Relaxed structures: HfSiO4

In HfSiO4, a fraction x of the Si atoms was replaced by Ti. Every composition used one cell of 12 atoms with 2 of these sites, and the atoms and the lattice relaxed.

HfSiO4 (I41/amd), relaxed in LDA (ABINIT):
{"group": "I4_1/amd", "origin": 2, "cell": {"a": 6.484, "c": 5.891}, "sites": [["Hf", "4b", 0, 0.25, 0.375], ["O", "16h", 0, 0.0647, 0.6926], ["Si", "4a", 0, 0.25, 0.875]]}

HfSiO4 (I41/amd), relaxed in mBEEF (VASP):
{"group": "I4_1/amd", "origin": 2, "cell": {"a": 6.55, "c": 5.949}, "sites": [["Hf", "4b", 0, 0.25, 0.375], ["O", "16h", 0, 0.0652, 0.6946], ["Si", "4a", 0, 0.25, 0.875]]}

Hf2TiSiO8 (I-4m2), relaxed in LDA (ABINIT):
{"group": "I-4m2", "cell": {"a": 6.577, "c": 6.079}, "sites": [["Hf", "2a", 0, 0, 0], ["Hf", "2c", 0, 0.5, 0.25], ["O", "8i", 0, 0.1931, 0.2973], ["O", "8i", 0, 0.3159, 0.9279], ["Si", "2d", 0, 0.5, 0.75], ["Ti", "2b", 0, 0, 0.5]]}

Hf2TiSiO8 (I-4m2), relaxed in mBEEF (VASP):
{"group": "I-4m2", "cell": {"a": 6.642, "c": 6.15}, "sites": [["Hf", "2a", 0, 0, 0], ["Hf", "2c", 0, 0.5, 0.25], ["O", "8i", 0, 0.1936, 0.2999], ["O", "8i", 0, 0.316, 0.925], ["Si", "2d", 0, 0.5, 0.75], ["Ti", "2b", 0, 0, 0.5]]}

HfTiO4 (I41/amd), relaxed in LDA (ABINIT):
{"group": "I4_1/amd", "origin": 2, "cell": {"a": 6.665, "c": 6.259}, "sites": [["Hf", "4b", 0, 0.25, 0.375], ["O", "16h", 0, 0.0559, 0.6796], ["Ti", "4a", 0, 0.25, 0.875]]}
